BiNb2AsS4 (P-3m1)

BiNb2AsS4 was modelled from InNb2AsS4 (P-3m1; itself made from TaSnS2 by substitution) by replacing In by Bi.

Method
We optimised the atoms and lattice with plane-wave PBE in GPAW, keeping the symmetry. For comparison we relaxed it with the machine-learned potential PET-OMat-S.

Computing times, on virtual CPUs of a shared server
Method | k-points | One run
PBE (GPAW) | 13×13×2 | 2.1 min on 2 CPUs
LAK (VASP) | 13×13×2 | not given
PET-OMat-S | n/a | under 1 s on 1 CPU
One run is the wall time to compute the 8-atom cell from scratch, at fixed geometry with those k-points, plus any analysis of its bands, orbitals and charges, which differs between methods.

A machine-learned potential finds that this structure, once disturbed, distorts and gains at least 56 meV per atom. The density of states is a broadened average over interpolated bands, and can be 20% or more from the value at the Fermi level itself. The formation energy's elemental references include the S8 molecule.

Structure
data_BiNb2AsS4
_symmetry_space_group_name_H-M 'P-3m1'
_symmetry_Int_Tables_number 164
_cell_length_a 3.354
_cell_length_b 3.354
_cell_length_c 17.062
_cell_angle_alpha 90
_cell_angle_beta 90
_cell_angle_gamma 120
loop_
_atom_site_label
_atom_site_fract_x
_atom_site_fract_y
_atom_site_fract_z
S1 0 0 0.3492
S2 0 0 0.1678
As1 0 0 0.5
Nb1 0.3333 0.6667 0.2584
Bi1 0 0 0

Properties
Formation energy (eV/atom): PBE gives −0.762, PET-OMat-S gives −0.724
Volume per atom (Å³): PBE gives 20.77, PET-OMat-S gives 20.88
Bulk modulus (GPa): PET-OMat-S gives 91
Density of states at E_F (states/eV per atom): PBE gives 0.29

It has no band gap in PBE, and the states at the Fermi level are mainly Nb d and As p.

Stability
At 0 K, PET-OMat-S finds it unstable, with imaginary vibration in a supercell of 32 atoms (down to 125i cm⁻¹).